Orthorhombic Zr3Ta5N8 from first principles

Zr3Ta5N8 was modelled from NbN (P63/mmc) by replacing 62.5% of the Nb by Ta in an ordered pattern, then replacing Nb by Zr.

How was it computed?
We optimised the atoms and lattice with plane-wave r2SCAN, keeping the symmetry. For comparison we relaxed it with the hybrid HSE06 and PBEsol.

Computing times, on virtual CPUs of a shared AMD EPYC server
Method | k-points | One run
r2SCAN | 6×6×6 | 2.3 min on 1 CPU
PBEsol | 6×6×6 | 77 s on 1 CPU
r2SCAN+SOC | 6×6×6 | 3.2 min on 2 CPUs
HSE06 | 6×6×6 | 92 s on 8 CPUs
One run is the wall time to compute the 16-atom cell from scratch, at fixed geometry with those k-points, plus any analysis of its bands, orbitals and charges, which differs between methods.

HSE06 tends to make a metal's bands too wide and its moments too large, so a GGA is often nearer to measurement. The density of states is a broadened average over interpolated bands, and can be 20% or more from the value at the Fermi level itself.

Where are the atoms?
data_Zr3Ta5N8
_symmetry_space_group_name_H-M 'Amm2'
_symmetry_Int_Tables_number 38
_cell_length_a 5.558
_cell_length_b 6.065
_cell_length_c 10.512
_cell_angle_alpha 90
_cell_angle_beta 90
_cell_angle_gamma 90
loop_
_atom_site_label
_atom_site_fract_x
_atom_site_fract_y
_atom_site_fract_z
N1 0.2456 0.2445 0.2483
N2 0.2455 0 0.0036
N3 0.2494 0 0.4999
Zr1 0.5 0 0.8333
Ta1 0.5 0.2499 0.0838
Zr2 0.5 0 0.3331
Ta2 0 0.2495 0.4167
Ta3 0 0 0.1665
Zr3 0 0 0.6662

What does the calculation predict?
Property | Method and value
Formation energy (eV/atom) | r2SCAN gives −1.449, HSE06 gives −1.383, PBEsol gives −1.465
Volume per atom (Å³) | r2SCAN gives 11.07, HSE06 gives 10.94, PBEsol gives 10.87
Bulk modulus (GPa) | r2SCAN gives 316, PBEsol gives 322
Density of states within 0.4 eV of E_F (states/eV per atom) | r2SCAN gives 0.33, HSE06 gives 0.27, PBEsol gives 0.33

It has no band gap in r2SCAN, and the states at the Fermi level are mainly Ta d and Zr d. It has none in HSE06 either.

What is known of its stability?
At 0 K, PBEsol finds no imaginary vibration at the zone centre.